Computed properties of PuCd3 (Pm-3m)

PuCd3 was built from PuIn3 (Pm-3m) by replacing In by Al, then replacing Al by Tl, then replacing Tl by Cd.

PBEsol: plane-wave DFT (our DFT code), gave the structure
HSE06: hybrid DFT (our DFT code), relaxed for itself

Computing times, on virtual CPUs of a shared AMD EPYC server
Method | k-points | One run
PBEsol (our DFT code) | 7×7×7 | 81 s on 1 CPU
r2SCAN (VASP) | 7×7×7 | not given
TM (VASP) | 7×7×7 | not given
HSE03 (our DFT code) | 6×6×6 | 84 s on 16 CPUs
HSE06 (our DFT code) | 6×6×6 | 74 s on 16 CPUs
One run is the wall time to compute the 8-atom cell from scratch, at fixed geometry with those k-points, plus any analysis of its bands, orbitals and charges, which differs between methods.

Several 5f metals to which DFT gives moments, such as δ-Pu and UAl2, really have no magnetic order. Spin-orbit coupling is strong in a 5f shell, and a method leaves it out unless its name or settings say otherwise. Spin-orbit coupling splits 5f bands by about 1 eV, so the gaps, masses and densities of states of a method without it are rough. Energies that count from Pu use its fcc form with parallel spins, and not the stable α phase. PBEsol: Without a Hubbard U, the 5f levels lie too near the Fermi level, and PBEsol's volumes for magnetic 5f compounds are typically 4 to 5% below the measured ones. HSE06: A partly filled 5f shell can settle in one of several states, which need not be the lowest, nor the same in every cell. HSE06 tends to make a metal's bands too wide and its moments too large, so a GGA is often nearer to measurement. The density of states is a broadened average over interpolated bands, and can be 20% or more from the value at the Fermi level itself. Bulk PuCd3 was computed with one antiparallel order, which can lower its symmetry. At its relaxed geometry under PBEsol, the parallel order ends about 75 meV per magnetic atom lower, so the moment, gap and stability given are not the ground state's.

data_PuCd3
_symmetry_space_group_name_H-M 'Pm-3m'
_symmetry_Int_Tables_number 221
_cell_length_a 4.581
_cell_length_b 4.581
_cell_length_c 4.581
_cell_angle_alpha 90
_cell_angle_beta 90
_cell_angle_gamma 90
loop_
_atom_site_label
_atom_site_fract_x
_atom_site_fract_y
_atom_site_fract_z
Cd1 0 0.5 0.5
Pu1 0 0 0

Method | Formation energy (eV/atom) | Volume per atom (Å³) | Density of states within 0.4 eV of E_F (states/eV per atom)
PBEsol | 0.012 | 24.03 | 2.69
HSE06 | n/a | 26.46 | 0.96

It has no band gap in PBEsol, and the states at the Fermi level are mainly Pu f. It has none in HSE03 or HSE06 either.

At 0 K, LDA in our DFT code finds it unstable in this magnetic order.